Relaxed structures: MgSiN2

Films of MgSiN2 with (010) faces were cut to different thicknesses. Each has the bulk's composition, and bare surfaces. The in-plane lattice was held at the bulk's, and all atoms relaxed.

The (010) surface of MgSiN2 (Pna21), 6.5 Å film, relaxed in r2SCAN (VASP):
16
Lattice="4.9819 0 0 0 5.2691 0 0 0 18.245" pbc="T T F"
N 2.937 2.051 6.501
Mg 4.956 2.117 6.671
N 0.759 0.239 6.943
Si 2.382 0.609 7.034
Mg 2.513 3.093 8.192
N 3.241 4.964 8.168
Si 4.974 4.848 8.336
N 0.418 3.155 8.479
N 0.418 0.521 9.766
Si 4.974 2.213 9.909
Mg 2.513 0.459 10.053
N 3.241 2.33 10.077
Si 2.382 3.243 11.211
N 0.759 2.873 11.302
Mg 4.956 4.752 11.574
N 2.937 4.686 11.744

The (010) surface of MgSiN2 (Pna21), 9.7 Å film, relaxed in r2SCAN (VASP):
24
Lattice="4.9819 0 0 0 5.2691 0 0 0 21.48" pbc="T T F"
N 2.933 2.108 6.529
Mg 4.955 2.173 6.689
N 0.754 0.279 6.919
Si 2.378 0.651 7.019
N 3.24 4.994 8.143
Mg 2.511 3.118 8.26
Si 4.973 4.892 8.314
N 0.414 3.208 8.506
N 0.418 0.575 9.735
Si 4.948 2.268 9.926
Mg 2.529 0.454 9.981
N 3.217 2.388 10.119
N 0.726 2.881 11.361
Mg 0.038 4.815 11.499
Si 2.457 3.001 11.554
N 2.909 4.694 11.745
N 2.905 2.061 12.975
Si 2.482 0.377 13.166
Mg 0.02 2.151 13.22
N 0.749 0.275 13.337
Si 4.869 4.618 14.461
N 3.245 4.99 14.561
Mg 2.464 3.096 14.791
N 0.442 3.161 14.951

The (010) surface of MgSiN2 (Pna21), 12.9 Å film, relaxed in r2SCAN (VASP):
32
Lattice="4.9819 0 0 0 5.2691 0 0 0 24.715" pbc="T T F"
N 2.933 2.084 6.531
Mg 4.954 2.15 6.692
N 0.754 0.26 6.934
Si 2.378 0.63 7.029
N 3.239 4.973 8.154
Mg 2.509 3.098 8.256
Si 4.973 4.869 8.327
N 0.415 3.184 8.504
N 0.413 0.549 9.754
Si 4.947 2.245 9.921
Mg 2.528 0.429 9.994
N 3.215 2.368 10.111
N 0.727 2.87 11.35
Si 2.457 2.981 11.541
Mg 0.029 4.799 11.548
N 2.906 4.666 11.763
N 2.906 2.032 12.952
Si 2.457 0.347 13.174
Mg 0.029 2.164 13.167
N 0.727 0.236 13.365
N 3.215 5.002 14.604
Mg 2.528 3.063 14.721
Si 4.947 4.879 14.794
N 0.413 3.183 14.961
N 0.415 0.549 16.211
Si 4.973 2.235 16.388
Mg 2.509 0.464 16.459
N 3.239 2.338 16.561
Si 2.378 3.264 17.686
N 0.754 2.894 17.781
Mg 4.954 4.784 18.023
N 2.933 4.718 18.184

The (010) surface of MgSiN2 (Pna21), 16.2 Å film, relaxed in r2SCAN (VASP):
40
Lattice="4.9819 0 0 0 5.2691 0 0 0 27.9501" pbc="T T F"
N 2.933 2.106 6.537
Mg 4.954 2.172 6.698
N 0.754 0.281 6.938
Si 2.378 0.651 7.033
N 3.239 4.994 8.157
Mg 2.509 3.12 8.264
Si 4.972 4.892 8.331
N 0.414 3.206 8.511
N 0.413 0.572 9.756
Si 4.946 2.267 9.929
Mg 2.526 0.452 9.996
N 3.215 2.389 10.121
N 0.727 2.891 11.358
Mg 0.027 4.82 11.545
Si 2.457 3.004 11.551
N 2.907 4.691 11.761
N 2.902 2.059 12.968
Si 2.457 0.37 13.169
Mg 0.029 2.19 13.179
N 0.727 0.256 13.358
N 3.218 5.013 14.592
Mg 2.519 3.079 14.771
Si 4.948 4.899 14.781
N 0.411 3.21 14.982
N 0.416 0.578 16.189
Mg 2.518 0.449 16.405
Si 4.948 2.265 16.399
N 3.218 2.378 16.592
N 0.724 2.88 17.829
Si 2.455 3.002 18.022
Mg 0.035 4.817 17.954
N 2.904 4.697 18.194
N 2.905 2.063 19.439
Si 2.481 0.378 19.619
Mg 0.018 2.15 19.686
N 0.748 0.275 19.793
Si 4.869 4.618 20.917
N 3.245 4.988 21.012
Mg 2.463 3.097 21.252
N 0.442 3.163 21.414
